Relaxed structures: TiNiAl6

In TiNiAl6, a fraction x of the Ti atoms was replaced by Ta. Every composition used one cell of 24 atoms with 3 of these sites, and the atoms and the lattice relaxed.

TaTi2Ni3Al18 (C2), relaxed in PBEsol:
{"group": "C2", "cell": {"a": 8.844, "b": 11.764, "c": 7.547, "beta": 115.15}, "sites": [["Al", "4c", 0.0006, 0.8271, 0.736], ["Al", "4c", 0.0011, 0.1696, 0.7511], ["Al", "4c", 0.0038, 0.5019, 0.753], ["Al", "4c", 0.2321, 0.3362, 0.3662], ["Al", "4c", 0.2406, 0.3338, 0.872], ["Al", "4c", 0.2437, 0.5025, 0.1225], ["Al", "4c", 0.2455, 0.4993, 0.6228], ["Al", "4c", 0.2468, 0.167, 0.1271], ["Al", "4c", 0.2488, 0.1679, 0.6202], ["Ni", "2a", 0, 0.3279, 0], ["Ni", "2b", 0, 0.3473, 0.5], ["Ni", "2b", 0, 0.6462, 0.5], ["Ta", "2b", 0, 0.9977, 0.5], ["Ti", "2a", 0, 0.6779, 0], ["Ti", "2a", 0, 0.9919, 0]]}

TaTi2Ni3Al18 (C2), relaxed in HSE06:
{"group": "C2", "cell": {"a": 8.877, "b": 11.81, "c": 7.56, "beta": 115.13}, "sites": [["Al", "4c", 0.0003, 0.1683, 0.7501], ["Al", "4c", 0.0003, 0.8277, 0.7368], ["Al", "4c", 0.0042, 0.5027, 0.7543], ["Al", "4c", 0.2306, 0.3369, 0.3658], ["Al", "4c", 0.241, 0.334, 0.8726], ["Al", "4c", 0.2451, 0.503, 0.1233], ["Al", "4c", 0.2467, 0.167, 0.1267], ["Al", "4c", 0.2468, 0.4995, 0.6237], ["Al", "4c", 0.2482, 0.168, 0.6199], ["Ni", "2a", 0, 0.3214, 0], ["Ni", "2b", 0, 0.3554, 0.5], ["Ni", "2b", 0, 0.6425, 0.5], ["Ta", "2b", 0, 0.9974, 0.5], ["Ti", "2a", 0, 0.6772, 0], ["Ti", "2a", 0, 0.9924, 0]]}

Ta2TiNi3Al18 (C2), relaxed in PBEsol:
{"group": "C2", "cell": {"a": 8.866, "b": 11.779, "c": 7.547, "beta": 115.12}, "sites": [["Al", "4c", 0.0004, 0.8272, 0.2701], ["Al", "4c", 0.0004, 0.1689, 0.7523], ["Al", "4c", 0.0029, 0.5022, 0.7529], ["Al", "4c", 0.2292, 0.3373, 0.3632], ["Al", "4c", 0.2367, 0.3347, 0.8713], ["Al", "4c", 0.2443, 0.5038, 0.1228], ["Al", "4c", 0.245, 0.4991, 0.6224], ["Al", "4c", 0.2465, 0.167, 0.1286], ["Al", "4c", 0.247, 0.1689, 0.6181], ["Ni", "2a", 0, 0.3291, 0], ["Ni", "2b", 0, 0.3438, 0.5], ["Ni", "2b", 0, 0.6393, 0.5], ["Ta", "2a", 0, 0.681, 0], ["Ta", "2b", 0, 0.9982, 0.5], ["Ti", "2a", 0, 0.9901, 0]]}

Ta2TiNi3Al18 (C2), relaxed in HSE06:
{"group": "C2", "cell": {"a": 8.913, "b": 11.833, "c": 7.54, "beta": 115.04}, "sites": [["Al", "4c", 0.0008, 0.1677, 0.2491], ["Al", "4c", 0.0009, 0.828, 0.2696], ["Al", "4c", 0.003, 0.5026, 0.7541], ["Al", "4c", 0.2271, 0.3383, 0.3625], ["Al", "4c", 0.237, 0.3347, 0.872], ["Al", "4c", 0.246, 0.5047, 0.1238], ["Al", "4c", 0.2467, 0.4992, 0.6237], ["Al", "4c", 0.2467, 0.1689, 0.6172], ["Al", "4c", 0.2467, 0.1669, 0.1291], ["Ni", "2a", 0, 0.3215, 0], ["Ni", "2b", 0, 0.3538, 0.5], ["Ni", "2b", 0, 0.6345, 0.5], ["Ta", "2a", 0, 0.6805, 0], ["Ta", "2b", 0, 0.9978, 0.5], ["Ti", "2a", 0, 0.9903, 0]]}

TaNiAl6 (C2), relaxed in PBEsol:
{"group": "C2", "cell": {"a": 8.885, "b": 11.796, "c": 7.521, "beta": 114.95}, "sites": [["Al", "4c", 0.0003, 0.1693, 0.2473], ["Al", "4c", 0.0015, 0.8249, 0.2758], ["Al", "4c", 0.0016, 0.5025, 0.7533], ["Al", "4c", 0.2276, 0.3373, 0.3612], ["Al", "4c", 0.2339, 0.334, 0.8707], ["Al", "4c", 0.2439, 0.5041, 0.1229], ["Al", "4c", 0.2441, 0.4977, 0.6213], ["Al", "4c", 0.2465, 0.1686, 0.617], ["Al", "4c", 0.2477, 0.1665, 0.1307], ["Ni", "2a", 0, 0.3391, 0], ["Ni", "2b", 0, 0.3475, 0.5], ["Ni", "2b", 0, 0.634, 0.5], ["Ta", "2a", 0, 0.6827, 0], ["Ta", "2a", 0, 0.9885, 0], ["Ta", "2b", 0, 0.9979, 0.5]]}

TaNiAl6 (C2), relaxed in HSE06:
{"group": "C2", "cell": {"a": 8.932, "b": 11.842, "c": 7.509, "beta": 114.7}, "sites": [["Al", "4c", 0.0015, 0.1686, 0.2477], ["Al", "4c", 0.0016, 0.502, 0.7548], ["Al", "4c", 0.0022, 0.8255, 0.2757], ["Al", "4c", 0.2263, 0.338, 0.3605], ["Al", "4c", 0.2345, 0.3338, 0.8714], ["Al", "4c", 0.2455, 0.5046, 0.1237], ["Al", "4c", 0.2457, 0.4975, 0.6225], ["Al", "4c", 0.2469, 0.1678, 0.6163], ["Al", "4c", 0.2481, 0.1662, 0.1315], ["Ni", "2a", 0, 0.3402, 0], ["Ni", "2b", 0, 0.3554, 0.5], ["Ni", "2b", 0, 0.6278, 0.5], ["Ta", "2a", 0, 0.6823, 0], ["Ta", "2a", 0, 0.9886, 0], ["Ta", "2b", 0, 0.9977, 0.5]]}
